Relaxed structures: Pb7S2Se3Te2

In Pb7S2Se3Te2, one Se atom in 6 (site 1 of 2) was replaced by O, Cl or Sb. All runs used one cell of 28 atoms, in which the atoms and the lattice relaxed.

Pb7S2Se3Te2 (P-1), relaxed in r2SCAN:
{"group": "P-1", "cell": {"a": 4.396, "b": 7.635, "c": 13.191, "alpha": 95.79, "beta": 90.02, "gamma": 106.71}, "sites": [["Pb", "1d", 0.5, 0, 0], ["Pb", "2i", 0.0669, 0.1343, 0.2893], ["Pb", "2i", 0.1971, 0.3948, 0.8419], ["Pb", "2i", 0.3562, 0.7127, 0.4293], ["S", "2i", 0.4377, 0.8752, 0.2153], ["Se", "1b", 0, 0, 0.5], ["Se", "2i", 0.287, 0.5736, 0.6369], ["Te", "2i", 0.1519, 0.3035, 0.0745]]}

Pb7S2Se3Te2 (P-1), relaxed in PBEsol:
{"group": "P-1", "cell": {"a": 4.34, "b": 7.529, "c": 13.021, "alpha": 95.67, "beta": 90.04, "gamma": 106.72}, "sites": [["Pb", "1d", 0.5, 0, 0], ["Pb", "2i", 0.0684, 0.1372, 0.2893], ["Pb", "2i", 0.1965, 0.3936, 0.8405], ["Pb", "2i", 0.3574, 0.715, 0.4273], ["S", "2i", 0.4382, 0.8762, 0.2157], ["Se", "1b", 0, 0, 0.5], ["Se", "2i", 0.287, 0.5736, 0.6372], ["Te", "2i", 0.1529, 0.3054, 0.0742]]}

Pb7S2Se3Te2 (P-1), relaxed in r2SCAN+rVV10:
{"group": "P-1", "cell": {"a": 4.37, "b": 7.585, "c": 13.104, "alpha": 95.77, "beta": 90.03, "gamma": 106.72}, "sites": [["Pb", "1d", 0.5, 0, 0], ["Pb", "2i", 0.0677, 0.136, 0.2895], ["Pb", "2i", 0.1969, 0.3943, 0.8413], ["Pb", "2i", 0.3568, 0.7139, 0.4281], ["S", "2i", 0.438, 0.8759, 0.2155], ["Se", "1b", 0, 0, 0.5], ["Se", "2i", 0.287, 0.5737, 0.6369], ["Te", "2i", 0.1523, 0.3043, 0.0744]]}

Pb7S2Se3Te2 (P-1), relaxed in HSE06:
{"group": "P-1", "cell": {"a": 4.385, "b": 7.626, "c": 13.175, "alpha": 95.76, "beta": 90.0, "gamma": 106.7}, "sites": [["Pb", "1d", 0.5, 0, 0], ["Pb", "2i", 0.0667, 0.1337, 0.289], ["Pb", "2i", 0.1977, 0.3951, 0.8422], ["Pb", "2i", 0.3562, 0.7123, 0.4296], ["S", "2i", 0.4374, 0.8748, 0.2151], ["Se", "1b", 0, 0, 0.5], ["Se", "2i", 0.2869, 0.5737, 0.6371], ["Te", "2i", 0.1518, 0.3037, 0.0742]]}

O substituting for Se (site 1 of 2) in Pb7S2Se3Te2 (P-1), 1 in 6, relaxed in r2SCAN (doubtful: the result may have an error that comes from the set-up or the analysis):
28
Lattice="7.3456 2.1948 -0.0051 0.0031 8.7691 0.0009 -1.3463 -4.3837 13.1591" pbc="T T T"
Pb 7.284 8.753 0.123
Te 2.158 4.342 0.974
Te 2.172 8.76 0.995
Pb 4.239 6.622 1.929
Pb 4.142 2.146 2.119
S 6.152 8.685 2.702
S 6.259 4.444 2.853
Pb 0.504 0.218 3.789
Pb 0.518 4.29 3.75
Se 2.589 2.115 4.729
O 3.039 6.644 5.523
Pb 4.372 4.77 5.646
Pb 4.389 -0.259 5.661
Se 6.66 6.526 6.538
Se -0.63 -0.004 6.577
Pb 1.537 6.651 7.255
Pb 1.177 2.151 7.518
Se 3.393 -0.004 8.422
Se 3.437 4.367 8.429
Pb 5.427 2.253 9.2
Pb 5.381 6.564 9.35
S -0.056 2.161 10.222
S -0.085 -2.216 10.378
Pb 1.751 4.42 11.021
Pb 1.721 -0.028 11.075
Te 3.904 -2.222 12.186
Te 3.903 2.171 12.222
Pb -1.303 -2.198 12.981

O substituting for Se (site 1 of 2) in Pb7S2Se3Te2 (P-1), 1 in 6, relaxed in PBEsol:
28
Lattice="7.228 2.1578 0.0011 0.0028 8.6219 -0.002 -1.3124 -4.3144 12.9244" pbc="T T T"
Pb 7.215 8.613 0.036
Te 2.137 4.301 0.972
Te 2.137 8.639 0.996
Pb 4.146 6.505 2.007
Pb 4.146 2.12 2.09
S 6.068 8.608 2.736
S 6.145 4.345 2.821
Pb 0.51 0.119 3.725
Pb 0.572 4.215 3.699
Se 2.569 2.137 4.701
O 3.007 6.482 5.268
Pb 4.39 -0.272 5.481
Pb 4.381 4.583 5.496
Se 6.525 2.167 6.448
Se -0.64 4.307 6.456
Pb 1.539 6.497 7.038
Pb 1.191 2.096 7.377
Se 3.332 0.014 8.272
Se 3.328 4.302 8.281
Pb 5.313 2.159 9.079
Pb 5.294 6.443 9.173
S -0.108 2.152 10.141
S -0.111 -2.156 10.159
Pb 1.714 -0.038 10.843
Pb 1.715 4.33 10.815
Te 3.825 -2.161 11.995
Te 3.807 2.158 12.048
Pb -1.284 -2.15 12.776

O substituting for Se (site 1 of 2) in Pb7S2Se3Te2 (P-1), 1 in 6, relaxed in r2SCAN+rVV10 (doubtful: the result may have an error that comes from the set-up or the analysis):
28
Lattice="7.29 2.1733 -0.0186 0.0029 8.6839 -0.0015 -1.3592 -4.3446 12.9915" pbc="T T T"
Pb 7.274 8.677 0.043
Te 2.159 4.326 0.972
Te 2.176 8.691 0.999
Pb 4.201 6.551 1.98
Pb 4.177 2.137 2.093
S 6.127 8.656 2.694
S 6.251 4.377 2.808
Pb 0.574 4.261 3.724
Pb 0.524 0.124 3.752
Se 2.571 2.139 4.712
O 2.961 6.545 5.344
Pb 4.348 -0.284 5.518
Pb 4.336 4.66 5.516
Se 6.565 2.187 6.456
Se 6.593 6.492 6.453
Pb 1.488 6.552 7.108
Pb 1.155 2.116 7.406
Se 3.337 0.006 8.29
Se 3.351 4.334 8.295
Pb 5.337 2.184 9.086
Pb 5.319 6.493 9.206
S -0.119 -2.18 10.207
S -0.117 2.163 10.16
Pb 1.696 -0.034 10.906
Pb 1.711 4.364 10.867
Te 3.843 -2.179 12.04
Te 3.835 2.163 12.096
Pb -1.314 -2.172 12.85

O substituting for Se (site 1 of 2) in Pb7S2Se3Te2 (P-1), 1 in 6, relaxed in HSE06 (doubtful: the result may have an error that comes from the set-up or the analysis):
28
Lattice="7.345 2.204 0.0178 0.0116 8.7775 0.0124 -1.3142 -4.3718 13.2112" pbc="T T T"
Pb 7.261 8.756 0.169
Te 2.13 4.326 0.969
Te 2.147 8.761 1.007
Pb 4.238 6.63 1.904
Pb 4.102 2.13 2.122
S 6.114 8.659 2.706
S 6.213 4.468 2.908
Pb 0.488 4.274 3.746
Pb 0.492 0.275 3.81
Se 2.571 2.101 4.722
O 3.134 6.681 5.621
Pb 4.437 -0.234 5.733
Pb 4.442 4.803 5.727
Se -0.567 0.022 6.63
Se 6.683 6.54 6.593
Pb 1.627 6.692 7.323
Pb 1.218 2.165 7.564
Se 3.414 0.009 8.482
Se 3.479 4.397 8.514
Pb 5.487 2.311 9.273
Pb 5.423 6.58 9.426
S -0.024 2.166 10.241
S -0.056 -2.205 10.447
Pb 1.754 -0.009 11.14
Pb 1.802 4.456 11.098
Te 3.917 -2.214 12.241
Te 3.929 2.185 12.265
Pb -1.265 -2.189 12.997

Cl substituting for Se (site 1 of 2) in Pb7S2Se3Te2 (P-1), 1 in 6, relaxed in r2SCAN:
28
Lattice="7.3613 2.1953 -0.0937 -0.0214 8.8533 0.0379 -1.5135 -4.3667 13.0375" pbc="T T T"
Pb 7.326 4.396 0.003
Pb 7.297 8.851 0.06
Te 2.157 4.429 0.962
Te 2.154 8.84 0.994
Pb 4.17 2.197 2.043
Pb 4.234 6.655 1.979
S 6.232 4.41 2.687
S 6.181 8.846 2.689
Pb 0.53 0.077 3.738
Pb 0.502 4.368 3.777
Se 2.614 2.222 4.674
Cl 2.546 6.651 4.708
Pb 4.6 0.083 5.598
Pb 4.589 4.368 5.617
Se 6.517 2.225 6.387
Se -0.766 4.449 6.524
Pb 1.178 2.28 7.498
Pb 1.113 6.642 7.603
Se 3.276 0.022 8.239
Se 3.22 4.453 8.251
Pb 5.261 2.266 9.192
Pb 5.223 6.687 9.2
S -0.205 -2.169 10.086
S -0.203 2.248 10.125
Pb 1.597 0.068 10.965
Pb 1.59 4.467 10.975
Te 3.762 -2.173 11.993
Te 3.749 2.251 12.046

Cl substituting for Se (site 1 of 2) in Pb7S2Se3Te2 (P-1), 1 in 6, relaxed in PBEsol:
28
Lattice="7.2538 2.1679 -0.0784 -0.0168 8.7283 0.0323 -1.4665 -4.3132 12.8348" pbc="T T T"
Pb 0.006 2.176 0.017
Te 2.123 4.369 0.958
Te 2.121 8.721 0.975
Pb 4.164 2.16 2.012
Pb 4.195 6.564 1.99
S 6.11 4.353 2.687
S 6.061 8.731 2.717
Pb 0.548 0.069 3.675
Pb 0.53 4.307 3.707
Se 2.559 2.195 4.637
Cl 2.504 6.56 4.676
Pb 4.622 0.053 5.438
Pb 4.586 4.327 5.48
Se 6.458 2.194 6.32
Se 6.5 6.555 6.357
Pb 1.229 2.218 7.341
Pb 1.131 6.558 7.491
Se 3.209 0.02 8.126
Se 3.188 4.395 8.135
Pb 5.179 2.224 9.061
Pb 5.168 6.568 9.064
S -0.238 -2.138 10
S -0.274 2.219 10.074
Pb 1.607 0.053 10.762
Pb 1.594 4.395 10.776
Te 3.688 -2.143 11.832
Te 3.682 2.218 11.877
Pb -1.466 2.24 12.857

Cl substituting for Se (site 1 of 2) in Pb7S2Se3Te2 (P-1), 1 in 6, relaxed in r2SCAN+rVV10:
28
Lattice="7.3104 2.1843 -0.0942 -0.018 8.7976 0.0355 -1.5063 -4.3428 12.903" pbc="T T T"
Pb 0.001 2.192 0.042
Pb -0.012 6.607 0.059
Te 2.139 4.404 0.962
Te 2.139 8.787 0.987
Pb 4.188 2.174 2.009
Pb 4.228 6.616 1.987
S 6.178 4.384 2.67
S 6.119 8.8 2.689
Pb 0.539 0.068 3.699
Pb 0.521 4.339 3.732
Se 2.564 2.213 4.656
Cl 2.503 6.612 4.694
Pb 4.619 0.059 5.483
Pb 4.587 4.361 5.513
Se 6.47 2.215 6.331
Se 6.53 6.607 6.371
Pb 1.222 2.241 7.375
Pb 1.117 6.612 7.523
Se 3.223 0.02 8.149
Se 3.192 4.432 8.159
Pb 5.21 2.253 9.1
Pb 5.193 6.623 9.099
S -0.245 -2.152 10.026
S -0.284 2.24 10.111
Pb 1.592 0.063 10.831
Pb 1.58 4.434 10.846
Te 3.704 -2.155 11.88
Te 3.697 2.239 11.932

Cl substituting for Se (site 1 of 2) in Pb7S2Se3Te2 (P-1), 1 in 6, relaxed in HSE06:
28
Lattice="7.2968 2.2269 -0.0684 0.0131 8.863 -0.0291 -1.4399 -4.4764 13.1584" pbc="T T T"
Pb 7.26 4.438 0.022
Pb 7.247 8.883 0.075
Te 2.142 4.433 0.938
Te 2.148 8.86 0.941
Pb 4.215 6.679 1.934
Pb 4.134 2.197 2.061
S 6.178 4.431 2.721
S 6.139 8.861 2.678
Pb 0.524 0.072 3.755
Pb 0.523 4.342 3.771
Se 2.624 2.195 4.683
Cl 2.611 6.635 4.682
Pb 4.583 0.06 5.695
Pb 4.598 4.336 5.654
Se 6.497 2.205 6.472
Se 6.586 6.626 6.459
Pb 1.236 2.225 7.567
Pb 1.186 6.589 7.613
Se 3.282 -0.022 8.326
Se 3.253 4.408 8.314
Pb 5.298 2.217 9.282
Pb 5.284 6.619 9.266
S -0.123 2.178 10.143
S -0.126 -2.25 10.15
Pb 1.67 4.398 11.041
Pb 1.667 -0.028 11.071
Te 3.786 -2.251 12.112
Te 3.791 2.182 12.133

Sb substituting for Se (site 1 of 2) in Pb7S2Se3Te2 (P-1), 1 in 6, relaxed in r2SCAN:
28
Lattice="7.3316 2.1846 0.0026 -0.0111 8.7751 0.0204 -1.3319 -4.3555 13.1857" pbc="T T T"
Pb 7.269 8.783 0.193
Te 2.095 4.382 0.972
Te 2.083 8.777 0.983
Pb 4.212 2.217 2.116
Pb 4.256 6.547 2.084
S 6.12 8.767 2.807
S 5.982 4.386 2.909
Pb 0.62 0.04 3.827
Pb 0.592 4.375 3.863
Se 2.67 2.202 4.744
Sb 2.631 6.604 4.748
Pb 4.642 4.379 5.637
Pb 4.595 0.036 5.739
Se -0.566 0.02 6.626
Se -0.639 4.406 6.611
Pb 1.263 2.207 7.614
Pb 1.322 6.575 7.569
Se 3.396 0.028 8.418
Se 3.379 4.4 8.451
Pb 5.385 2.228 9.359
Pb 5.355 6.557 9.386
S -0.065 2.225 10.233
S -0.152 -2.164 10.411
Pb 1.774 0.036 11.135
Pb 1.791 4.394 11.1
Te 3.876 -2.17 12.188
Te 3.89 2.219 12.167
Pb -1.266 -2.181 13.032

Sb substituting for Se (site 1 of 2) in Pb7S2Se3Te2 (P-1), 1 in 6, relaxed in PBEsol:
28
Lattice="7.2229 2.1611 0.0262 -0.01 8.678 0.016 -1.2683 -4.3133 12.962" pbc="T T T"
Pb 7.208 8.679 0.053
Te 2.09 4.338 0.955
Te 2.069 8.676 0.977
Pb 4.167 2.178 2.086
Pb 4.209 6.498 2.076
S 5.962 4.337 2.794
S 6.029 8.679 2.804
Pb 0.609 0.018 3.763
Pb 0.604 4.337 3.76
Se 2.62 2.176 4.707
Sb 2.61 6.524 4.697
Pb 4.625 0.023 5.568
Pb 4.608 4.332 5.577
Se -0.535 0.007 6.538
Se -0.606 4.35 6.501
Pb 1.321 2.176 7.454
Pb 1.306 6.509 7.513
Se 3.37 0.018 8.282
Se 3.362 4.34 8.306
Pb 5.328 2.189 9.227
Pb 5.309 6.51 9.238
S -0.124 -2.151 10.218
S -0.093 2.197 10.165
Pb 1.769 0.022 10.907
Pb 1.766 4.354 10.925
Te 3.835 -2.149 12.006
Te 3.841 2.184 11.993
Pb -1.258 -2.151 12.946

Sb substituting for Se (site 1 of 2) in Pb7S2Se3Te2 (P-1), 1 in 6, relaxed in r2SCAN+rVV10:
28
Lattice="7.2821 2.1705 0.0133 -0.0123 8.7229 0.0186 -1.3024 -4.3317 13.0555" pbc="T T T"
Pb 7.249 8.723 0.093
Te 2.092 4.359 0.964
Te 2.073 8.722 0.977
Pb 4.193 2.195 2.091
Pb 4.233 6.522 2.076
S 5.985 4.36 2.823
S 6.076 8.718 2.804
Pb 0.608 0.022 3.792
Pb 0.595 4.357 3.803
Se 2.639 2.187 4.729
Sb 2.624 6.56 4.715
Pb 4.616 0.029 5.633
Pb 4.618 4.354 5.613
Se -0.627 4.375 6.55
Se -0.545 0.013 6.575
Pb 1.299 2.193 7.513
Pb 1.317 6.541 7.533
Se 3.385 0.023 8.335
Se 3.379 4.364 8.36
Pb 5.363 2.203 9.281
Pb 5.337 6.54 9.298
S -0.091 2.21 10.207
S -0.141 -2.156 10.301
Pb 1.768 0.027 10.999
Pb 1.771 4.375 11.003
Te 3.857 -2.16 12.082
Te 3.865 2.2 12.059
Pb -1.278 -2.162 13
